Relaxed structures: HfZrTi2O8

In HfZrTi2O8, every O atom was replaced by S or Se. Each began in the structure of HfZrTi2O8, and the atoms and the lattice relaxed within its symmetry.

HfZrTi2O8 (Amm2), unstable to distortion according to a learned potential, relaxed in PBE:
{"group": "Amm2", "cell": {"a": 3.512, "b": 7.012, "c": 10.55}, "sites": [["Hf", "2b", 0.5, 0, 0.5008], ["O", "2a", 0, 0, 0.0941], ["O", "2a", 0, 0, 0.3323], ["O", "2a", 0, 0, 0.5935], ["O", "2a", 0, 0, 0.8325], ["O", "4e", 0.5, 0.2486, 0.6675], ["O", "4e", 0.5, 0.249, 0.4062], ["Ti", "4d", 0, 0.25, 0.2499], ["Zr", "2b", 0.5, 0, 0.9995]]}
